Relaxed structures: BaCa3Al8

In BaCa3Al8, every Ca atom was replaced by Sc, Sr or Y. Each began in the structure of BaCa3Al8, and the atoms and the lattice relaxed within its symmetry.

BaCa3Al8 (P3m1), relaxed in OFR2 (VASP):
{"group": "P3m1", "cell": {"a": 5.728, "c": 9.289}, "sites": [["Al", "1c", "2/3", "1/3", 0.4385], ["Al", "1c", "2/3", "1/3", 0.9346], ["Al", "3d", 0.0067, 0.5034, 0.1931], ["Al", "3d", 0.3282, 0.1641, 0.6768], ["Ba", "1a", 0, 0, 0.0004], ["Ca", "1a", 0, 0, 0.3673], ["Ca", "1b", "1/3", "2/3", 0.5005], ["Ca", "1b", "1/3", "2/3", 0.8658]]}

BaSc3Al8 (P3m1), relaxed in PBEsol (our DFT code):
{"group": "P3m1", "cell": {"a": 5.476, "c": 8.988}, "sites": [["Al", "1c", "2/3", "1/3", 0.4385], ["Al", "1c", "2/3", "1/3", 0.9304], ["Al", "3d", 0.0098, 0.5049, 0.2017], ["Al", "3d", 0.3249, 0.1624, 0.6721], ["Ba", "1a", 0, 0, 0.001], ["Sc", "1a", 0, 0, 0.3696], ["Sc", "1b", "1/3", "2/3", 0.5005], ["Sc", "1b", "1/3", "2/3", 0.8555]]}

BaSc3Al8 (P3m1), relaxed in OFR2 (VASP):
{"group": "P3m1", "cell": {"a": 5.469, "c": 9.024}, "sites": [["Al", "1c", "2/3", "1/3", 0.4388], ["Al", "1c", "2/3", "1/3", 0.9294], ["Al", "3d", 0.0091, 0.5046, 0.2024], ["Al", "3d", 0.3253, 0.1627, 0.6717], ["Ba", "1a", 0, 0, 0.0006], ["Sc", "1a", 0, 0, 0.3706], ["Sc", "1b", "1/3", "2/3", 0.5004], ["Sc", "1b", "1/3", "2/3", 0.8547]]}

BaSr3Al8 (P3m1), relaxed in PBEsol (our DFT code):
{"group": "P3m1", "cell": {"a": 5.871, "c": 9.453}, "sites": [["Al", "1c", "2/3", "1/3", 0.4371], ["Al", "1c", "2/3", "1/3", 0.9366], ["Al", "3d", 0.0059, 0.503, 0.1882], ["Al", "3d", 0.329, 0.1645, 0.6807], ["Ba", "1a", 0, 0, 0.0017], ["Sr", "1a", 0, 0, 0.365], ["Sr", "1b", "1/3", "2/3", 0.5021], ["Sr", "1b", "1/3", "2/3", 0.8677]]}

BaSr3Al8 (P3m1), relaxed in OFR2 (VASP):
{"group": "P3m1", "cell": {"a": 5.888, "c": 9.489}, "sites": [["Al", "1c", "2/3", "1/3", 0.4375], ["Al", "1c", "2/3", "1/3", 0.9366], ["Al", "3d", 0.0049, 0.5025, 0.1884], ["Al", "3d", 0.3301, 0.1651, 0.6803], ["Ba", "1a", 0, 0, 0.0016], ["Sr", "1a", 0, 0, 0.365], ["Sr", "1b", "1/3", "2/3", 0.5019], ["Sr", "1b", "1/3", "2/3", 0.8679]]}

BaY3Al8 (P3m1), relaxed in PBEsol (our DFT code):
{"group": "P3m1", "cell": {"a": 5.63, "c": 9.154}, "sites": [["Al", "1c", "2/3", "1/3", 0.4366], ["Al", "1c", "2/3", "1/3", 0.933], ["Al", "3d", 0.0106, 0.5053, 0.1958], ["Al", "3d", 0.3251, 0.1626, 0.6749], ["Ba", "1a", 0, 0, 0.0028], ["Y", "1a", 0, 0, 0.3647], ["Y", "1b", "1/3", "2/3", 0.5013], ["Y", "1b", "1/3", "2/3", 0.8662]]}

BaY3Al8 (P3m1), relaxed in OFR2 (VASP):
{"group": "P3m1", "cell": {"a": 5.628, "c": 9.182}, "sites": [["Al", "1c", "2/3", "1/3", 0.437], ["Al", "1c", "2/3", "1/3", 0.9317], ["Al", "3d", 0.01, 0.505, 0.1968], ["Al", "3d", 0.3256, 0.1628, 0.6741], ["Ba", "1a", 0, 0, 0.0024], ["Y", "1a", 0, 0, 0.3653], ["Y", "1b", "1/3", "2/3", 0.5011], ["Y", "1b", "1/3", "2/3", 0.8664]]}

BaSr3Al8 (P3m1), held on the lattice of BaCa3Al8, relaxed in r2SCAN (our DFT code):
{"group": "P3m1", "cell": {"a": 5.765, "c": 9.343}, "sites": [["Al", "1c", "2/3", "1/3", 0.437], ["Al", "1c", "2/3", "1/3", 0.9365], ["Al", "3d", 0.0053, 0.5026, 0.1886], ["Al", "3d", 0.3299, 0.1649, 0.6803], ["Ba", "1a", 0, 0, 0.001], ["Sr", "1a", 0, 0, 0.3647], ["Sr", "1b", "1/3", "2/3", 0.5026], ["Sr", "1b", "1/3", "2/3", 0.8682]]}

BaSr3Al8 (P3m1), held on the lattice of BaCa3Al8, relaxed in PBEsol (our DFT code):
{"group": "P3m1", "cell": {"a": 5.724, "c": 9.272}, "sites": [["Al", "1c", "2/3", "1/3", 0.4367], ["Al", "1c", "2/3", "1/3", 0.9365], ["Al", "3d", 0.0062, 0.5031, 0.1882], ["Al", "3d", 0.3286, 0.1643, 0.6808], ["Ba", "1a", 0, 0, 0.0011], ["Sr", "1a", 0, 0, 0.3645], ["Sr", "1b", "1/3", "2/3", 0.5028], ["Sr", "1b", "1/3", "2/3", 0.8681]]}

BaSr3Al8 (P3m1), held on the lattice of BaCa3Al8, relaxed in OFR2 (VASP):
{"group": "P3m1", "cell": {"a": 5.728, "c": 9.29}, "sites": [["Al", "1c", "2/3", "1/3", 0.4371], ["Al", "1c", "2/3", "1/3", 0.9364], ["Al", "3d", 0.0051, 0.5025, 0.1885], ["Al", "3d", 0.3293, 0.1647, 0.6805], ["Ba", "1a", 0, 0, 0.001], ["Sr", "1a", 0, 0, 0.3644], ["Sr", "1b", "1/3", "2/3", 0.5025], ["Sr", "1b", "1/3", "2/3", 0.8683]]}
